Relaxed structures: CoAl6Ge2

Films of CoAl6Ge2 with (10-10) faces were cut to different thicknesses. Each has the bulk's composition, and bare surfaces. Indices refer to the conventional cell of the ordered crystal (P-62m). The in-plane lattice was held at the bulk's, and all atoms relaxed.

CoAl6Ge2 (P-62m), relaxed in PBEsol:
{"group": "P-62m", "cell": {"a": 6.619, "c": 3.723}, "sites": [["Al", "3f", 0, 0.2396, 0], ["Al", "3g", 0, 0.6307, 0.5], ["Co", "1b", 0, 0, 0.5], ["Ge", "2c", "1/3", "2/3", 0]]}

The (10-10) surface of CoAl6Ge2 (P-62m), 5.7 Å film, relaxed in r2SCAN:
9
Lattice="6.6137 0 0 0 3.7449 0 0 0 17.2559" pbc="T T F"
Ge 0.073 1.872 6.474
Al 1.817 0 6.744
Al 4.204 1.872 7.293
Co 3.389 0 8.628
Al 5.93 0 8.628
Al 1.64 1.872 8.628
Al 4.204 1.872 9.963
Al 1.817 0 10.512
Ge 0.073 1.872 10.782

The (10-10) surface of CoAl6Ge2 (P-62m), 5.7 Å film, relaxed in PBEsol:
9
Lattice="6.6185 0 0 0 3.7234 0 0 0 17.2559" pbc="T T F"
Ge 0.073 1.862 6.473
Al 1.846 0 6.72
Al 4.192 1.862 7.277
Co 3.386 0 8.628
Al 5.931 0 8.628
Al 1.627 1.862 8.628
Al 4.192 1.862 9.978
Al 1.846 0 10.536
Ge 0.073 1.862 10.783

The (10-10) surface of CoAl6Ge2 (P-62m), 11.5 Å film, relaxed in r2SCAN:
18
Lattice="6.6137 0 0 0 3.7449 0 0 0 23.0055" pbc="T T F"
Ge 0.008 1.872 6.574
Al 1.677 0 6.821
Al 4.158 1.872 7.269
Co 3.353 0 8.537
Al 5.836 0 8.569
Al 1.724 1.872 8.693
Al 4.169 1.872 9.953
Ge 0.047 1.872 10.602
Al 2.177 0 10.724
Al 5.484 0 12.282
Ge 3.353 1.872 12.404
Al 0.862 1.872 13.053
Al 5.031 1.872 14.313
Al 2.529 0 14.437
Co 0.046 0 14.469
Al 0.851 1.872 15.736
Al 4.984 0 16.185
Ge 3.315 1.872 16.432

The (10-10) surface of CoAl6Ge2 (P-62m), 11.5 Å film, relaxed in PBEsol:
18
Lattice="6.6185 0 0 0 3.7234 0 0 0 23.0055" pbc="T T F"
Ge 0.012 1.862 6.583
Al 1.747 0 6.77
Al 4.133 1.862 7.222
Co 3.354 0 8.558
Al 5.836 0 8.566
Al 1.716 1.862 8.68
Al 4.172 1.862 9.947
Ge 0.044 1.862 10.597
Al 2.152 0 10.737
Al 5.461 0 12.268
Ge 3.354 1.862 12.408
Al 0.863 1.862 13.059
Al 5.026 1.862 14.325
Co 0.045 0 14.448
Al 2.527 0 14.44
Al 0.823 1.862 15.784
Al 5.056 0 16.235
Ge 3.321 1.862 16.422

The (10-10) surface of CoAl6Ge2 (P-62m), 17.2 Å film, relaxed in r2SCAN:
27
Lattice="6.6137 0 0 0 3.7449 0 0 0 28.7551" pbc="T T F"
Ge 0.008 1.872 6.539
Al 1.666 0 6.816
Al 4.171 1.872 7.286
Co 3.343 0 8.535
Al 5.839 0 8.602
Al 1.704 1.872 8.682
Al 4.145 1.872 9.965
Ge 0.021 1.872 10.57
Al 2.157 0 10.73
Al 5.413 0 12.293
Ge 3.336 1.872 12.431
Al 0.812 1.872 13.006
Co 0.026 0 14.378
Al 2.447 0 14.378
Al 5.05 1.872 14.378
Al 0.812 1.872 15.75
Ge 3.336 1.872 16.324
Al 5.413 0 16.462
Al 2.157 0 18.025
Ge 0.021 1.872 18.185
Al 4.145 1.872 18.79
Al 1.704 1.872 20.073
Co 3.343 0 20.22
Al 5.839 0 20.154
Al 4.171 1.872 21.469
Al 1.666 0 21.939
Ge 0.008 1.872 22.216

The (10-10) surface of CoAl6Ge2 (P-62m), 17.2 Å film, relaxed in PBEsol:
27
Lattice="6.6185 0 0 0 3.7234 0 0 0 28.7551" pbc="T T F"
Ge 0.008 1.862 6.538
Al 1.729 0 6.764
Al 4.141 1.862 7.238
Co 3.341 0 8.548
Al 5.84 0 8.583
Al 1.691 1.862 8.669
Al 4.142 1.862 9.95
Ge 0.012 1.862 10.561
Al 2.143 0 10.742
Al 5.41 0 12.277
Ge 3.345 1.862 12.427
Al 0.82 1.862 13.001
Co 0.03 0 14.378
Al 2.472 0 14.378
Al 5.057 1.862 14.378
Al 0.82 1.862 15.754
Ge 3.345 1.862 16.329
Al 5.41 0 16.478
Al 2.143 0 18.013
Ge 0.012 1.862 18.194
Al 4.142 1.862 18.805
Al 1.691 1.862 20.086
Co 3.341 0 20.207
Al 5.84 0 20.173
Al 4.141 1.862 21.517
Al 1.729 0 21.991
Ge 0.008 1.862 22.217

The (10-10) surface of CoAl6Ge2 (P-62m), 23.0 Å film, relaxed in r2SCAN:
36
Lattice="6.6137 0 0 0 3.7449 0 0 0 34.5047" pbc="T T F"
Ge 6.608 1.872 6.577
Al 1.659 0 6.835
Al 4.15 1.872 7.291
Co 3.335 0 8.551
Al 5.82 0 8.608
Al 1.702 1.872 8.707
Al 4.144 1.872 9.972
Ge 0.018 1.872 10.597
Al 2.173 0 10.75
Al 5.421 0 12.313
Ge 3.336 1.872 12.435
Al 0.821 1.872 13.036
Co 0.019 0 14.407
Al 2.44 0 14.442
Al 5.052 1.872 14.384
Al 0.799 1.872 15.778
Ge 3.324 1.872 16.277
Al 5.394 0 16.49
Al 2.087 0 18.014
Ge 0.017 1.872 18.227
Al 4.106 1.872 18.727
Co 3.326 0 20.098
Al 5.747 0 20.063
Al 1.745 1.872 20.12
Al 4.128 1.872 21.469
Ge 0.03 1.872 22.069
Al 2.115 0 22.191
Al 5.479 0 23.755
Ge 3.324 1.872 23.908
Al 0.837 1.872 24.533
Al 5.009 1.872 25.798
Al 2.514 0 25.896
Co 0.028 0 25.954
Al 0.843 1.872 27.214
Al 4.966 0 27.67
Ge 3.301 1.872 27.928

The (10-10) surface of CoAl6Ge2 (P-62m), 23.0 Å film, relaxed in PBEsol:
36
Lattice="6.6185 0 0 0 3.7234 0 0 0 34.5047" pbc="T T F"
Ge 6.612 1.862 6.575
Al 1.745 0 6.755
Al 4.109 1.862 7.216
Co 3.329 0 8.567
Al 5.813 0 8.581
Al 1.684 1.862 8.676
Al 4.136 1.862 9.948
Ge 0.005 1.862 10.575
Al 2.137 0 10.747
Al 5.41 0 12.292
Ge 3.343 1.862 12.427
Al 0.823 1.862 13.014
Co 0.025 0 14.396
Al 2.469 0 14.394
Al 5.054 1.862 14.383
Al 0.816 1.862 15.768
Ge 3.335 1.862 16.285
Al 5.414 0 16.509
Al 2.104 0 17.996
Ge 0.025 1.862 18.22
Al 4.125 1.862 18.737
Co 3.335 0 20.109
Al 5.779 0 20.111
Al 1.745 1.862 20.122
Al 4.132 1.862 21.491
Ge 0.034 1.862 22.078
Al 2.101 0 22.213
Al 5.446 0 23.758
Ge 3.314 1.862 23.929
Al 0.827 1.862 24.557
Al 4.993 1.862 25.828
Co 0.02 0 25.938
Al 2.503 0 25.924
Al 0.799 1.862 27.288
Al 5.054 0 27.75
Ge 3.303 1.862 27.929
